Relaxed structures: TiAg

In TiAg, one Ti atom in 16 was replaced by Na, Cd or Au. All runs used one cell of 32 atoms, in which the atoms and the lattice relaxed.

TiAg (P4/nmm), relaxed in HISS:
{"group": "P4/nmm", "origin": 2, "cell": {"a": 2.895, "c": 8.216}, "sites": [["Ag", "2c", 0.25, 0.25, 0.3716], ["Ti", "2c", 0.25, 0.25, 0.8882]]}

Na substituting for Ti in TiAg (P4/nmm), 1 in 16, relaxed in r2SCAN:
{"group": "I4mm", "cell": {"a": 8.18, "c": 16.584}, "sites": [["Ag", "2a", 0, 0, 0.187], ["Ag", "2a", 0, 0, 0.6916], ["Ag", "4b", 0, 0.5, 0.1884], ["Ag", "8c", 0.2493, 0.2493, 0.6882], ["Ag", "8d", 0, 0.2478, 0.5605], ["Ag", "8d", 0, 0.2567, 0.0631], ["Na", "2a", 0, 0, 0.951], ["Ti", "2a", 0, 0, 0.4302], ["Ti", "4b", 0, 0.5, 0.4316], ["Ti", "8c", 0.2482, 0.2482, 0.4309], ["Ti", "8d", 0, 0.2512, 0.316], ["Ti", "8d", 0, 0.2541, 0.8162]]}

Na substituting for Ti in TiAg (P4/nmm), 1 in 16, relaxed in PBEsol:
{"group": "I4mm", "cell": {"a": 8.106, "c": 16.351}, "sites": [["Ag", "2a", 0, 0, 0.187], ["Ag", "2a", 0, 0, 0.6915], ["Ag", "4b", 0, 0.5, 0.188], ["Ag", "8c", 0.2493, 0.2493, 0.6881], ["Ag", "8d", 0, 0.2479, 0.5609], ["Ag", "8d", 0, 0.2561, 0.0633], ["Na", "2a", 0, 0, 0.9498], ["Ti", "2a", 0, 0, 0.4307], ["Ti", "4b", 0, 0.5, 0.4324], ["Ti", "8c", 0.2477, 0.2477, 0.4316], ["Ti", "8d", 0, 0.2514, 0.3154], ["Ti", "8d", 0, 0.2548, 0.8157]]}

Na substituting for Ti in TiAg (P4/nmm), 1 in 16, relaxed in HSE06:
{"group": "I4mm", "cell": {"a": 8.2, "c": 16.689}, "sites": [["Ag", "2a", 0, 0, 0.1878], ["Ag", "2a", 0, 0, 0.6924], ["Ag", "4b", 0, 0.5, 0.189], ["Ag", "8c", 0.2494, 0.2494, 0.6888], ["Ag", "8d", 0, 0.2475, 0.5597], ["Ag", "8d", 0, 0.2574, 0.0626], ["Na", "2a", 0, 0, 0.9509], ["Ti", "2a", 0, 0, 0.4286], ["Ti", "4b", 0, 0.5, 0.4301], ["Ti", "8c", 0.2484, 0.2484, 0.4292], ["Ti", "8d", 0, 0.2514, 0.3175], ["Ti", "8d", 0, 0.2533, 0.8179]]}

Na substituting for Ti in TiAg (P4/nmm), 1 in 16, relaxed in HISS:
{"group": "I4mm", "cell": {"a": 8.186, "c": 16.69}, "sites": [["Ag", "2a", 0, 0, 0.188], ["Ag", "2a", 0, 0, 0.6914], ["Ag", "4b", 0, 0.5, 0.1888], ["Ag", "8c", 0.2493, 0.2493, 0.6888], ["Ag", "8d", 0, 0.2475, 0.5595], ["Ag", "8d", 0, 0.2576, 0.0628], ["Na", "2a", 0, 0, 0.9518], ["Ti", "2a", 0, 0, 0.4278], ["Ti", "4b", 0, 0.5, 0.4296], ["Ti", "8c", 0.2487, 0.2487, 0.4288], ["Ti", "8d", 0, 0.2519, 0.3178], ["Ti", "8d", 0, 0.2524, 0.8184]]}

Cd substituting for Ti in TiAg (P4/nmm), 1 in 16, relaxed in r2SCAN:
{"group": "I4mm", "cell": {"a": 8.178, "c": 16.494}, "sites": [["Ag", "2a", 0, 0, 0.1895], ["Ag", "2a", 0, 0, 0.6914], ["Ag", "4b", 0, 0.5, 0.1872], ["Ag", "8c", 0.2493, 0.2493, 0.6885], ["Ag", "8d", 0, 0.2489, 0.5606], ["Ag", "8d", 0, 0.2516, 0.0624], ["Cd", "2a", 0, 0, 0.9391], ["Ti", "2a", 0, 0, 0.4307], ["Ti", "4b", 0, 0.5, 0.4328], ["Ti", "8c", 0.2494, 0.2494, 0.4326], ["Ti", "8d", 0, 0.2516, 0.3164], ["Ti", "8d", 0, 0.2542, 0.8167]]}

Cd substituting for Ti in TiAg (P4/nmm), 1 in 16, relaxed in PBEsol:
{"group": "I4mm", "cell": {"a": 8.108, "c": 16.253}, "sites": [["Ag", "2a", 0, 0, 0.1893], ["Ag", "2a", 0, 0, 0.6913], ["Ag", "4b", 0, 0.5, 0.1869], ["Ag", "8c", 0.2492, 0.2492, 0.6884], ["Ag", "8d", 0, 0.2488, 0.5609], ["Ag", "8d", 0, 0.2514, 0.0626], ["Cd", "2a", 0, 0, 0.9392], ["Ti", "2a", 0, 0, 0.431], ["Ti", "4b", 0, 0.5, 0.4335], ["Ti", "8c", 0.2491, 0.2491, 0.4332], ["Ti", "8d", 0, 0.2518, 0.3157], ["Ti", "8d", 0, 0.2547, 0.8163]]}

Cd substituting for Ti in TiAg (P4/nmm), 1 in 16, relaxed in HSE06:
{"group": "I4mm", "cell": {"a": 8.19, "c": 16.627}, "sites": [["Ag", "2a", 0, 0, 0.1902], ["Ag", "2a", 0, 0, 0.6924], ["Ag", "4b", 0, 0.5, 0.1878], ["Ag", "8c", 0.2494, 0.2494, 0.689], ["Ag", "8d", 0, 0.2487, 0.56], ["Ag", "8d", 0, 0.2522, 0.0619], ["Cd", "2a", 0, 0, 0.9392], ["Ti", "2a", 0, 0, 0.4293], ["Ti", "4b", 0, 0.5, 0.431], ["Ti", "8c", 0.2493, 0.2493, 0.4308], ["Ti", "8d", 0, 0.2514, 0.318], ["Ti", "8d", 0, 0.2535, 0.8181]]}

Cd substituting for Ti in TiAg (P4/nmm), 1 in 16, relaxed in HISS:
{"group": "I4mm", "cell": {"a": 8.17, "c": 16.649}, "sites": [["Ag", "2a", 0, 0, 0.1904], ["Ag", "2a", 0, 0, 0.6918], ["Ag", "4b", 0, 0.5, 0.1876], ["Ag", "8c", 0.2493, 0.2493, 0.689], ["Ag", "8d", 0, 0.2486, 0.5599], ["Ag", "8d", 0, 0.2523, 0.062], ["Cd", "2a", 0, 0, 0.9399], ["Ti", "2a", 0, 0, 0.4286], ["Ti", "4b", 0, 0.5, 0.4305], ["Ti", "8c", 0.2494, 0.2494, 0.4303], ["Ti", "8d", 0, 0.2518, 0.3185], ["Ti", "8d", 0, 0.2523, 0.8186]]}

Au substituting for Ti in TiAg (P4/nmm), 1 in 16, relaxed in r2SCAN:
{"group": "I4mm", "cell": {"a": 8.14, "c": 16.54}, "sites": [["Ag", "2a", 0, 0, 0.1908], ["Ag", "2a", 0, 0, 0.6898], ["Ag", "4b", 0, 0.5, 0.1861], ["Ag", "8c", 0.2493, 0.2493, 0.6889], ["Ag", "8d", 0, 0.2483, 0.0624], ["Ag", "8d", 0, 0.2503, 0.5599], ["Au", "2a", 0, 0, 0.9315], ["Ti", "2a", 0, 0, 0.4318], ["Ti", "4b", 0, 0.5, 0.4335], ["Ti", "8c", 0.2466, 0.2466, 0.934], ["Ti", "8d", 0, 0.2523, 0.3174], ["Ti", "8d", 0, 0.2562, 0.8165]]}

Au substituting for Ti in TiAg (P4/nmm), 1 in 16, relaxed in PBEsol:
{"group": "I4mm", "cell": {"a": 8.064, "c": 16.32}, "sites": [["Ag", "2a", 0, 0, 0.1905], ["Ag", "2a", 0, 0, 0.6898], ["Ag", "4b", 0, 0.5, 0.186], ["Ag", "8c", 0.2491, 0.2491, 0.6888], ["Ag", "8d", 0, 0.2484, 0.0627], ["Ag", "8d", 0, 0.25, 0.5602], ["Au", "2a", 0, 0, 0.933], ["Ti", "2a", 0, 0, 0.4319], ["Ti", "4b", 0, 0.5, 0.4339], ["Ti", "8c", 0.247, 0.247, 0.9346], ["Ti", "8d", 0, 0.2525, 0.3166], ["Ti", "8d", 0, 0.2559, 0.816]]}

Au substituting for Ti in TiAg (P4/nmm), 1 in 16, relaxed in HSE06:
{"group": "I4mm", "cell": {"a": 8.17, "c": 16.592}, "sites": [["Ag", "2a", 0, 0, 0.192], ["Ag", "2a", 0, 0, 0.69], ["Ag", "4b", 0, 0.5, 0.1863], ["Ag", "8c", 0.2492, 0.2492, 0.6896], ["Ag", "8d", 0, 0.2487, 0.0616], ["Ag", "8d", 0, 0.2501, 0.5593], ["Au", "2a", 0, 0, 0.9315], ["Ti", "2a", 0, 0, 0.4299], ["Ti", "4b", 0, 0.5, 0.4324], ["Ti", "8c", 0.2475, 0.2475, 0.9321], ["Ti", "8d", 0, 0.2531, 0.3188], ["Ti", "8d", 0, 0.2553, 0.8183]]}

Au substituting for Ti in TiAg (P4/nmm), 1 in 16, relaxed in HISS:
{"group": "I4mm", "cell": {"a": 8.157, "c": 16.597}, "sites": [["Ag", "2a", 0, 0, 0.1922], ["Ag", "2a", 0, 0, 0.6891], ["Ag", "4b", 0, 0.5, 0.1861], ["Ag", "8c", 0.2491, 0.2491, 0.6896], ["Ag", "8d", 0, 0.2488, 0.0618], ["Ag", "8d", 0, 0.2501, 0.5591], ["Au", "2a", 0, 0, 0.9325], ["Ti", "2a", 0, 0, 0.4292], ["Ti", "4b", 0, 0.5, 0.432], ["Ti", "8c", 0.2474, 0.2474, 0.9316], ["Ti", "8d", 0, 0.2535, 0.3192], ["Ti", "8d", 0, 0.2544, 0.8188]]}
